Relaxed structures: K3TaSeTe3

One point defect at a time was put into K3TaSeTe3: Ta-on-Te antisite; Ta vacancy; Te-on-Ta antisite. The perfect cell has 32 atoms. Its lattice was held, and the atoms relaxed.

A neutral Ta-on-Te antisite in K3TaSeTe3 (R3m), 32-atom cell, spin-polarized, relaxed in HSE06:
32
Lattice="-6.1472 3.5491 9.4687 0 -7.0981 9.4687 6.1472 3.5491 9.4687" pbc="T T T"
Ta -0.686 0.396 2.987
K 0.016 -3.368 7.107
K 2.924 1.67 7.107
K -2.427 1.401 7.293
Se 0.272 -0.157 7.475
Ta 0.171 -0.099 9.825
Te 0.177 -2.585 10.639
Te 2.327 1.139 10.639
Te -2.045 1.181 10.607
K -3.065 -1.804 11.644
K 0.03 3.556 11.644
K 3.618 -2.089 11.814
Te 1.698 -5.666 13.184
Te 5.756 1.363 13.184
K -3.176 1.834 14.112
K 0.115 -2.969 14.243
K 2.628 1.385 14.243
Se -0.326 0.188 14.547
Te -3.251 -2.853 14.934
Te 0.845 4.242 14.934
Te 4.516 -2.608 15.168
Ta -0.249 0.144 16.907
Te -0.262 -2.361 17.72
Te -2.398 1.384 17.732
Te 1.913 1.407 17.72
K 2.955 -1.706 18.901
K -3.664 -2.035 19.18
K -0.069 4.19 19.18
Se 5.58 -3.222 19.526
Se 0.988 -0.57 21.388
Ta 2.995 -1.729 22.812
Ta 0.533 -0.308 23.749

A neutral Ta-on-Te antisite in K3TaSeTe3 (R3m), 32-atom cell, spin-polarized, relaxed in PBEsol:
32
Lattice="-5.9975 3.4627 9.3151 0 -6.9254 9.3151 5.9975 3.4627 9.3151" pbc="T T T"
Ta -0.627 0.362 2.96
K 0.089 -3.336 7.026
K 2.933 1.591 7.026
K -2.361 1.363 7.1
Se 0.298 -0.172 7.293
Ta 0.148 -0.086 9.648
Te -2.083 1.202 10.365
Te 0.131 -2.567 10.489
Te 2.289 1.17 10.489
K -3.051 -1.676 11.502
K -0.074 3.48 11.502
K 3.552 -2.051 11.613
Te 1.761 -5.544 12.94
Te 5.682 1.247 12.94
K -3.069 1.772 13.925
K 0.159 -2.925 14.026
K 2.612 1.324 14.026
Se -0.31 0.179 14.256
Te -3.173 -2.705 14.706
Te 0.756 4.1 14.706
Te 4.283 -2.473 14.969
Ta -0.236 0.136 16.621
Te -0.257 -2.363 17.432
Te -2.384 1.376 17.445
Te 1.918 1.404 17.432
K 2.866 -1.654 18.63
K -3.529 -2.022 18.815
K -0.014 4.067 18.815
Se 5.455 -3.15 19.2
Se 0.912 -0.526 21.051
Ta 2.867 -1.655 22.452
Ta 0.447 -0.258 23.42

A neutral Ta-on-Te antisite in K3TaSeTe3 (R3m), 32-atom cell, spin-polarized, relaxed in r2SCAN:
32
Lattice="-6.1038 3.524 9.443 0 -7.0481 9.443 6.1038 3.524 9.443" pbc="T T T"
Ta -0.65 0.375 3
K 0.061 -3.365 7.109
K 2.944 1.629 7.109
K -2.42 1.397 7.217
Se 0.267 -0.154 7.441
Ta 0.13 -0.075 9.796
Te -2.105 1.215 10.539
Te 0.128 -2.564 10.629
Te 2.284 1.171 10.629
K -3.103 -1.741 11.636
K -0.043 3.558 11.636
K 3.592 -2.074 11.789
Te 1.754 -5.652 13.132
Te 5.772 1.307 13.132
K -3.103 1.791 14.102
K 0.123 -2.984 14.204
K 2.646 1.385 14.204
Se -0.281 0.162 14.482
Te -3.259 -2.768 14.918
Te 0.768 4.207 14.918
Te 4.431 -2.558 15.167
Ta -0.205 0.118 16.848
Te -0.217 -2.393 17.659
Te -2.359 1.362 17.684
Te 1.964 1.384 17.659
K 2.945 -1.7 18.884
K -3.598 -2.053 19.079
K -0.021 4.142 19.079
Se 5.562 -3.211 19.485
Se 0.869 -0.502 21.322
Ta 2.94 -1.697 22.729
Ta 0.497 -0.287 23.701

A neutral Ta vacancy in K3TaSeTe3 (R3m), 32-atom cell, spin-polarized, relaxed in HSE06:
{"group": "R3m", "cell": {"a": 12.294, "c": 28.406}, "sites": [["K", "9b", 0.178, 0.3559, 0.1631], ["K", "9b", 0.1782, 0.3564, 0.6662], ["K", "9b", 0.1791, 0.3582, 0.4162], ["K", "9b", 0.1825, 0.3651, 0.9115], ["Se", "3a", 0, 0, 0.0973], ["Se", "3a", 0, 0, 0.2568], ["Se", "3a", 0, 0, 0.5077], ["Se", "3a", 0, 0, 0.7617], ["Ta", "3a", 0, 0, 0.3398], ["Ta", "3a", 0, 0, 0.591], ["Ta", "3a", 0, 0, 0.8449], ["Te", "9b", 0.2105, 0.4209, 0.7871], ["Te", "9b", 0.2157, 0.4314, 0.0353], ["Te", "9b", 0.2162, 0.4324, 0.2872], ["Te", "9b", 0.2165, 0.433, 0.5415]]}

A neutral Ta vacancy in K3TaSeTe3 (R3m), 32-atom cell, spin-polarized, relaxed in PBEsol:
{"group": "R3m", "cell": {"a": 11.995, "c": 27.945}, "sites": [["K", "9b", 0.1771, 0.3543, 0.1639], ["K", "9b", 0.178, 0.356, 0.4166], ["K", "9b", 0.1796, 0.3592, 0.6667], ["K", "9b", 0.1814, 0.3629, 0.9123], ["Se", "3a", 0, 0, 0.0968], ["Se", "3a", 0, 0, 0.2548], ["Se", "3a", 0, 0, 0.506], ["Se", "3a", 0, 0, 0.7589], ["Ta", "3a", 0, 0, 0.3393], ["Ta", "3a", 0, 0, 0.5908], ["Ta", "3a", 0, 0, 0.8435], ["Te", "9b", 0.207, 0.414, 0.7879], ["Te", "9b", 0.2129, 0.4258, 0.0353], ["Te", "9b", 0.2134, 0.4269, 0.2875], ["Te", "9b", 0.2136, 0.4273, 0.5407]]}

A neutral Ta vacancy in K3TaSeTe3 (R3m), 32-atom cell, spin-polarized, relaxed in r2SCAN:
{"group": "R3m", "cell": {"a": 12.208, "c": 28.329}, "sites": [["K", "9b", 0.1778, 0.3556, 0.1634], ["K", "9b", 0.1788, 0.3577, 0.4164], ["K", "9b", 0.1795, 0.3591, 0.6663], ["K", "9b", 0.1823, 0.3646, 0.9118], ["Se", "3a", 0, 0, 0.0966], ["Se", "3a", 0, 0, 0.256], ["Se", "3a", 0, 0, 0.5072], ["Se", "3a", 0, 0, 0.7607], ["Ta", "3a", 0, 0, 0.3395], ["Ta", "3a", 0, 0, 0.5909], ["Ta", "3a", 0, 0, 0.8443], ["Te", "9b", 0.2087, 0.4174, 0.7874], ["Te", "9b", 0.2146, 0.4292, 0.0353], ["Te", "9b", 0.2152, 0.4303, 0.2875], ["Te", "9b", 0.2154, 0.4308, 0.5411]]}

A neutral Te-on-Ta antisite in K3TaSeTe3 (R3m), 32-atom cell, spin-polarized, relaxed in HSE06:
{"group": "R3m", "cell": {"a": 12.294, "c": 28.406}, "sites": [["K", "9b", 0.1792, 0.3583, 0.6677], ["K", "9b", 0.1793, 0.3586, 0.9187], ["K", "9b", 0.1795, 0.359, 0.417], ["K", "9b", 0.1797, 0.3594, 0.1671], ["Se", "3a", 0, 0, 0.0083], ["Se", "3a", 0, 0, 0.261], ["Se", "3a", 0, 0, 0.511], ["Se", "3a", 0, 0, 0.7608], ["Ta", "3a", 0, 0, 0.3442], ["Ta", "3a", 0, 0, 0.5941], ["Ta", "3a", 0, 0, 0.844], ["Te", "3a", 0, 0, 0.0966], ["Te", "9b", 0.2046, 0.4091, 0.7918], ["Te", "9b", 0.216, 0.4319, 0.2899], ["Te", "9b", 0.2162, 0.4324, 0.0403], ["Te", "9b", 0.2162, 0.4324, 0.5401]]}

A neutral Te-on-Ta antisite in K3TaSeTe3 (R3m), 32-atom cell, spin-polarized, relaxed in PBEsol:
{"group": "R3m", "cell": {"a": 11.995, "c": 27.945}, "sites": [["K", "9b", 0.1778, 0.3557, 0.9201], ["K", "9b", 0.1781, 0.3562, 0.1677], ["K", "9b", 0.1782, 0.3564, 0.6693], ["K", "9b", 0.1784, 0.3568, 0.4174], ["Se", "3a", 0, 0, 0.0032], ["Se", "3a", 0, 0, 0.2598], ["Se", "3a", 0, 0, 0.509], ["Se", "3a", 0, 0, 0.7577], ["Ta", "3a", 0, 0, 0.3445], ["Ta", "3a", 0, 0, 0.5936], ["Ta", "3a", 0, 0, 0.8424], ["Te", "3a", 0, 0, 0.0944], ["Te", "9b", 0.2014, 0.4029, 0.7931], ["Te", "9b", 0.2132, 0.4263, 0.2898], ["Te", "9b", 0.2134, 0.4267, 0.0409], ["Te", "9b", 0.2136, 0.4271, 0.5393]]}

A neutral Te-on-Ta antisite in K3TaSeTe3 (R3m), 32-atom cell, spin-polarized, relaxed in r2SCAN:
{"group": "R3m", "cell": {"a": 12.208, "c": 28.329}, "sites": [["K", "9b", 0.1788, 0.3576, 0.6681], ["K", "9b", 0.179, 0.3579, 0.9192], ["K", "9b", 0.1791, 0.3582, 0.1673], ["K", "9b", 0.1792, 0.3585, 0.4173], ["Se", "3a", 0, 0, 0.006], ["Se", "3a", 0, 0, 0.2605], ["Se", "3a", 0, 0, 0.5103], ["Se", "3a", 0, 0, 0.7601], ["Ta", "3a", 0, 0, 0.3442], ["Ta", "3a", 0, 0, 0.5939], ["Ta", "3a", 0, 0, 0.8438], ["Te", "3a", 0, 0, 0.0951], ["Te", "9b", 0.2031, 0.4061, 0.7919], ["Te", "9b", 0.2149, 0.4298, 0.2899], ["Te", "9b", 0.2151, 0.4302, 0.0405], ["Te", "9b", 0.2152, 0.4303, 0.5402]]}
